Relaxed structures: Ti4GeSi7

A uniaxial stress strained Ti4GeSi7 along [001]. Positive strain is tensile. Indices refer to the conventional cell of the ordered crystal (C2). The atoms and the rest of the lattice relaxed, so that the only stress is the imposed one.

Ti4GeSi7 (C2), relaxed in PBEsol (Quantum ESPRESSO):
{"group": "C2", "cell": {"a": 4.787, "b": 8.224, "c": 8.531, "beta": 90.01}, "sites": [["Ge", "2b", 0, 0.3354, 0.5], ["Si", "2a", 0, 0.164, 0], ["Si", "2a", 0, 0.8352, 0], ["Si", "2b", 0, 0.6628, 0.5], ["Si", "4c", 0.244, 0.9152, 0.7535], ["Si", "4c", 0.25, 0.0868, 0.2495], ["Ti", "2a", 0, 0.5003, 0], ["Ti", "2b", 0, 0.9995, 0.5], ["Ti", "4c", 0.2489, 0.7495, 0.2485]]}

Ti4GeSi7 (C2), -3% uniaxial strain along [001], relaxed in PBEsol (Quantum ESPRESSO):
{"group": "C2", "cell": {"a": 4.828, "b": 8.244, "c": 8.275, "beta": 90.02}, "sites": [["Ge", "2b", 0, 0.6655, 0.5], ["Si", "2a", 0, 0.1665, 0], ["Si", "2a", 0, 0.8348, 0], ["Si", "2b", 0, 0.3362, 0.5], ["Si", "4c", 0.2435, 0.0833, 0.2467], ["Si", "4c", 0.2498, 0.9144, 0.7506], ["Ti", "2a", 0, 0.4998, 0], ["Ti", "2b", 0, 0.0004, 0.5], ["Ti", "4c", 0.2484, 0.2506, 0.7514]]}

Ti4GeSi7 (C2), -1.5% uniaxial strain along [001], relaxed in PBEsol (Quantum ESPRESSO):
{"group": "C2", "cell": {"a": 4.806, "b": 8.232, "c": 8.403, "beta": 90.0}, "sites": [["Ge", "2b", 0, 0.665, 0.5], ["Si", "2a", 0, 0.1656, 0], ["Si", "2a", 0, 0.8355, 0], ["Si", "2b", 0, 0.3367, 0.5], ["Si", "4c", 0.2438, 0.0841, 0.2466], ["Si", "4c", 0.2499, 0.9138, 0.7506], ["Ti", "2a", 0, 0.4998, 0], ["Ti", "2b", 0, 0.0004, 0.5], ["Ti", "4c", 0.2487, 0.2506, 0.7514]]}

Ti4GeSi7 (C2), +1.5% uniaxial strain along [001], relaxed in PBEsol (Quantum ESPRESSO):
{"group": "C2", "cell": {"a": 4.77, "b": 8.219, "c": 8.659, "beta": 90.02}, "sites": [["Ge", "2b", 0, 0.3358, 0.5], ["Si", "2a", 0, 0.1634, 0], ["Si", "2a", 0, 0.836, 0], ["Si", "2b", 0, 0.6622, 0.5], ["Si", "4c", 0.2441, 0.9145, 0.7536], ["Si", "4c", 0.2499, 0.0874, 0.2495], ["Ti", "2a", 0, 0.5003, 0], ["Ti", "2b", 0, 0.9995, 0.5], ["Ti", "4c", 0.249, 0.7495, 0.2484]]}

Ti4GeSi7 (C2), +3% uniaxial strain along [001], relaxed in PBEsol (Quantum ESPRESSO):
{"group": "C2", "cell": {"a": 4.754, "b": 8.214, "c": 8.787, "beta": 90.03}, "sites": [["Ge", "2b", 0, 0.3361, 0.5], ["Si", "2a", 0, 0.163, 0], ["Si", "2a", 0, 0.8367, 0], ["Si", "2b", 0, 0.6616, 0.5], ["Si", "4c", 0.2443, 0.9138, 0.7538], ["Si", "4c", 0.2499, 0.088, 0.2495], ["Ti", "2a", 0, 0.5004, 0], ["Ti", "2b", 0, 0.9994, 0.5], ["Ti", "4c", 0.2492, 0.7496, 0.2484]]}

Ti4GeSi7 (C2), +3% uniaxial strain along [001], other dimensions held, relaxed in PBEsol (Quantum ESPRESSO):
{"group": "C2", "cell": {"a": 4.787, "b": 8.224, "c": 8.787, "beta": 90.01}, "sites": [["Ge", "2b", 0, 0.336, 0.5], ["Si", "2a", 0, 0.163, 0], ["Si", "2a", 0, 0.8366, 0], ["Si", "2b", 0, 0.6617, 0.5], ["Si", "4c", 0.2441, 0.9139, 0.7538], ["Si", "4c", 0.2499, 0.0879, 0.2495], ["Ti", "2a", 0, 0.5004, 0], ["Ti", "2b", 0, 0.9994, 0.5], ["Ti", "4c", 0.2491, 0.7496, 0.2484]]}
